Ga3AlBP5 (R3m)

The starting structure is that of GaP (F-43m), with 1/5 of the Ga replaced by Al and 1/5 of the Ga replaced by B in one ordered arrangement.

The geometry is from r2SCAN (our DFT code, 500 eV cutoff) under symmetry constraints. Single-point runs followed with the hybrid HSE06 (our DFT code).

Computing times, on virtual CPUs of a shared AMD EPYC server
Method | k-points | One run
r2SCAN (our DFT code) | 7×7×7 | 73 s on 1 CPU
r2SCAN (VASP) | 7×7×7 | not given
r2SCAN+SOC (our DFT code) | 7×7×7 | 72 s on 2 CPUs
HISS (our DFT code) | 4×4×4 | 43 s on 2 CPUs
HSE06 (our DFT code) | 7×7×7 | 57 s on 8 CPUs
One run is the wall time to compute the 10-atom cell from scratch, at fixed geometry with those k-points, plus any analysis of its bands, orbitals and charges, which differs between methods.

The formation energy's elemental references include orthorhombic P.

Band gap (eV): r2SCAN gives 1.03, HSE06 gives 1.56
Formation energy (eV/atom): r2SCAN gives −0.394
Volume per atom (Å³): r2SCAN gives 18.64
Harmonic-mean electron mass (m_e): r2SCAN gives 0.216, HSE06 gives 0.226

In r2SCAN the gap is direct; the valence edge is mainly P p; the conduction edge is mainly B s and P s. The tight-binding model GFN1-xTB disagrees on the volume per atom, giving 20.22 Å³. The hybrid HISS in our DFT code disagrees on the band gap, giving 1.98 eV.

At 0 K, PBEsol in our DFT code finds no imaginary vibration at the zone centre.

The crystal is trigonal (R3m). Its primitive cell in JSON:
{"lattice_angstrom": [[1.8701, 3.239, 0.0], [-1.8701, 3.239, 0.0], [0.0, -2.1593, 15.3896]], "species": ["B", "Al", "P", "P", "P", "P", "P", "Ga", "Ga", "Ga"], "fractional": [[0.5987, 0.5987, 0.796], [0.2038, 0.2038, 0.6113], [0.9453, 0.9453, 0.8359], [0.5559, 0.5559, 0.6677], [0.1527, 0.1527, 0.4581], [0.7502, 0.7502, 0.2505], [0.3478, 0.3478, 0.0434], [0.9962, 0.9962, 0.9887], [0.8009, 0.8009, 0.4028], [0.3986, 0.3986, 0.1958]]}